Relaxed structures: CaRuO3

Films of CaRuO3 with (11-20) faces were cut to different thicknesses. Each has the bulk's composition, and bare surfaces. Indices refer to the conventional cell of the ordered crystal (R-3c). The in-plane lattice was held at the bulk's, and all atoms relaxed.

CaRuO3 (R-3c), spin-polarized, relaxed in r2SCAN (doubtful):
{"group": "R-3c", "cell": {"a": 5.515, "c": 13.002}, "sites": [["Ca", "6a", 0, 0, 0.25], ["O", "18e", 0, 0.4154, 0.25], ["Ru", "6b", 0, 0, 0]]}

The (11-20) surface of CaRuO3 (R-3c), 5.5 Å film, spin-polarized, relaxed in PBEsol:
20
Lattice="5.3261 -0.0063 0 -0.3048 7.6363 0 0 0 18.0104" pbc="T T F"
O 0.966 3.914 6.578
O 3.902 7.534 6.578
Ca -0.076 1.909 7.244
O 2.587 1.906 7.525
Ca -0.229 5.727 7.557
Ru 2.795 0.044 7.758
Ru 2.378 3.768 7.758
O 2.434 5.724 7.986
O 0.849 0.139 8.413
O 4.324 3.673 8.413
O 3.512 0.136 9.597
O 1.661 3.676 9.597
O -0.229 5.727 10.024
Ru 0.132 0.047 10.252
Ru 5.041 3.764 10.252
O -0.076 1.909 10.486
Ca 2.434 5.724 10.454
Ca 2.587 1.906 10.766
O 3.629 3.911 11.433
O 1.239 7.537 11.433

The (11-20) surface of CaRuO3 (R-3c), 8.2 Å film, spin-polarized, relaxed in PBEsol:
30
Lattice="5.3261 -0.0063 0 -0.3048 7.6363 0 0 0 20.7542" pbc="T T F"
O 0.86 3.936 6.64
O 4.009 7.512 6.64
O 2.587 1.906 7.212
Ca -0.076 1.909 7.322
Ru 2.811 0.062 7.717
Ru 2.362 3.75 7.717
Ca -0.229 5.727 7.653
O 2.434 5.724 7.983
O 0.988 0.322 8.625
O 4.186 3.49 8.625
O 3.612 0.159 9.464
O 1.561 3.653 9.464
O -0.229 5.727 9.952
Ca 2.434 5.724 10.293
Ru 0 0 10.377
Ru -0.152 3.818 10.377
Ca 2.587 1.906 10.462
O -0.076 1.909 10.802
O 3.46 3.977 11.291
O 1.409 7.471 11.291
O 0.836 4.14 12.129
O 4.033 7.309 12.129
O 2.587 1.906 12.771
Ru 2.659 3.88 13.037
Ru 2.21 7.568 13.037
Ca -0.076 1.909 13.102
Ca -0.229 5.727 13.432
O 2.434 5.724 13.542
O 1.013 0.118 14.114
O 4.161 3.694 14.114

The (11-20) surface of CaRuO3 (R-3c), 8.2 Å film, spin-polarized, relaxed in r2SCAN (doubtful):
30
Lattice="5.3779 0.0073 0 -0.2882 7.6977 0 0 0 20.7542" pbc="T T F"
O 0.882 3.972 6.652
O 4.064 7.582 6.652
O 2.617 1.928 7.135
Ca -0.072 1.924 7.361
Ru 2.834 0.063 7.686
Ru 2.4 3.793 7.686
Ca -0.216 5.773 7.67
O 2.473 5.777 8.028
O 1.03 0.307 8.637
O 4.204 3.549 8.637
O 3.665 0.186 9.42
O 1.569 3.67 9.42
O -0.216 5.773 9.963
Ca 2.473 5.777 10.31
Ru 0 0 10.377
Ca 2.617 1.928 10.444
Ru -0.144 3.849 10.377
O -0.072 1.924 10.791
O 3.52 4.035 11.334
O 1.425 7.519 11.334
O 0.886 4.156 12.117
O 4.06 7.398 12.117
O 2.617 1.928 12.726
Ca -0.072 1.924 13.084
Ru 2.69 3.912 13.068
Ru 2.256 7.642 13.068
Ca -0.216 5.773 13.394
O 2.473 5.777 13.619
O 1.026 0.123 14.103
O 4.208 3.733 14.103

The (11-20) surface of CaRuO3 (R-3c), 11.0 Å film, spin-polarized, relaxed in PBEsol:
40
Lattice="5.3261 -0.0063 0 -0.3048 7.6363 0 0 0 23.4979" pbc="T T F"
O 0.826 3.919 6.662
O 4.043 7.53 6.662
O 2.587 1.906 7.203
Ca -0.076 1.909 7.368
Ca -0.229 5.727 7.608
Ru 2.812 0.059 7.706
Ru 2.362 3.753 7.706
O 2.434 5.724 7.95
O 1.043 0.355 8.691
O 4.13 3.457 8.691
O 3.629 0.175 9.46
O 1.545 3.637 9.46
O -0.229 5.727 9.877
Ca 2.434 5.724 10.31
Ru 5.157 3.817 10.358
Ru -0.288 7.631 10.358
Ca 2.587 1.906 10.452
O -0.076 1.909 10.791
O 3.525 4.114 11.448
O 1.344 7.334 11.448
O 0.861 4.117 12.05
O 4.007 7.331 12.05
O 2.587 1.906 12.707
Ca -0.076 1.909 13.046
Ru 2.494 3.82 13.14
Ru 2.375 7.628 13.14
Ca -0.229 5.727 13.188
O 2.434 5.724 13.621
O 0.966 0.178 14.038
O 4.208 3.634 14.038
O 3.706 0.351 14.807
O 1.467 3.46 14.807
O -0.229 5.727 15.548
Ru 0.149 0.062 15.792
Ru 5.025 3.75 15.792
Ca 2.434 5.724 15.89
Ca 2.587 1.906 16.13
O -0.076 1.909 16.295
O 3.489 3.915 16.836
O 1.38 7.533 16.836

The (11-20) surface of CaRuO3 (R-3c), 11.0 Å film, spin-polarized, relaxed in r2SCAN (doubtful):
40
Lattice="5.3779 0.0073 0 -0.2882 7.6977 0 0 0 23.4979" pbc="T T F"
O 0.876 3.973 6.649
O 4.069 7.581 6.649
O 2.617 1.928 7.114
Ca -0.072 1.924 7.356
Ru 2.833 0.061 7.676
Ru 2.401 3.796 7.676
Ca -0.216 5.773 7.657
O 2.473 5.777 8.033
O 1.039 0.309 8.64
O 4.195 3.547 8.64
O 3.664 0.209 9.408
O 1.57 3.647 9.408
O -0.216 5.773 9.943
Ru 0.008 0.002 10.343
Ru 5.225 3.854 10.343
Ca 2.473 5.777 10.354
Ca 2.617 1.928 10.472
O -0.072 1.924 10.751
O 3.587 4.114 11.45
O 1.359 7.44 11.45
O 0.898 4.11 12.048
O 4.048 7.443 12.048
O 2.617 1.928 12.747
Ca -0.072 1.924 13.026
Ca -0.216 5.773 13.144
Ru 2.697 0.006 13.155
Ru 2.536 3.85 13.155
O 2.473 5.777 13.555
O 0.975 0.206 14.089
O 4.259 3.65 14.089
O 3.728 0.313 14.858
O 1.506 3.543 14.858
O -0.216 5.773 15.465
Ru 0.144 0.057 15.822
Ru 5.09 3.799 15.822
Ca 2.473 5.777 15.841
Ca 2.617 1.928 16.142
O -0.072 1.924 16.384
O 3.565 3.976 16.849
O 1.381 7.578 16.849
